Computed properties of TlInO2 (Ima2)

This crystal was modelled from TlGaO2 (Ima2) by replacing Ga by In.

Method
The geometry is from HSE06 (VASP, 520 eV cutoff) under symmetry constraints. Single-point runs followed with v2-sregTM (VASP). Values from r2SCAN (VASP) and the machine-learned potential MACE-MPA-0 follow a separate relaxation.

Computing times, on virtual CPUs of a shared AMD EPYC server
Method | k-points | One run
HSE06 (VASP) | 3×3×3 | 4.9 min on 16 CPUs
r2SCAN (VASP) | 7×7×7 | 5.6 min on 2 CPUs
mBJ (VASP) | 7×7×7 | 4.7 min on 2 CPUs
v2-sregTM (VASP) | 7×7×7 | 3.1 min on 2 CPUs
r2SCANh (VASP) | 3×3×3 | 3.7 min on 12 CPUs
HSE06+BSE (VASP) | 6×6×6 | 26 min on 16 CPUs
MACE-MPA-0 | n/a | under 1 s on 1 CPU
One run is the wall time to compute the 8-atom cell from scratch, at fixed geometry with those k-points, plus any analysis of its bands, orbitals and charges, which differs between methods. Semilocal runs correct the energies, forces and stresses of HSE06 (VASP) and r2SCANh (VASP) for a coarse k-mesh, and a single run's time leaves them out. The time of a method with +BSE in its name includes its semilocal bands and screening, but not the run whose gap it borrows.

Spin-orbit coupling is left out of the properties listed below, though the crystal holds Tl. v2-sregTM is a simplified and regularised form of Tao and Mo's meta-GGA. v2-sregTM typically makes a semiconductor's gap 0.9 eV too narrow. The HSE06 k-mesh is coarse, which can put its gap about 0.05 eV off.

Structure
{"space_group": "Ima2 (No. 46)", "abc_angstrom": [6.171, 8.627, 5.692], "angles": [90, 90, 90], "sites": [["O", "4a", 0, 0, 0.3351], ["O", "4b", 0.25, 0.349, 0.3361], ["In", "4b", 0.25, 0.1288, 0.4786], ["Tl", "4b", 0.75, 0.1171, 0.0149]]}

Tl has 3 O at 2.53 to 2.59 Å; In has 4 O at 2.04 to 2.07 Å.

Stability
At 0 K, MACE-MPA-0 finds no imaginary vibration in a supercell of 64 atoms.

Properties
Band gap (eV): HSE06 gives 2.68, r2SCAN gives 1.99, v2-sregTM gives 1.81
Formation energy (eV/atom): HSE06 gives −1.151, r2SCAN gives −1.313, MACE-MPA-0 gives −1.266
Volume per atom (Å³): HSE06 gives 18.94, r2SCAN gives 18.60, MACE-MPA-0 gives 19.80
Bulk modulus (GPa): MACE-MPA-0 gives 37
Harmonic-mean electron mass (m_e): r2SCAN gives 0.646
Harmonic-mean hole mass (m_e): r2SCAN gives 1.09

In HSE06 the gap is indirect. Excitons were added by the Bethe-Salpeter equation (HSE06+BSE, in VASP), on r2SCAN bands moved rigidly to the gap of HSE06. In tests, such excitons' binding energies lay 10 to 90% above those of published calculations. The ions are held still. In a polar crystal their screening weakens the real binding, at times severalfold if it is well under 1 eV. In HSE06+BSE, the lowest direct exciton's binding energy is 0.42 eV. The binding energy counts from the smallest direct gap, and that exciton is dark or weak.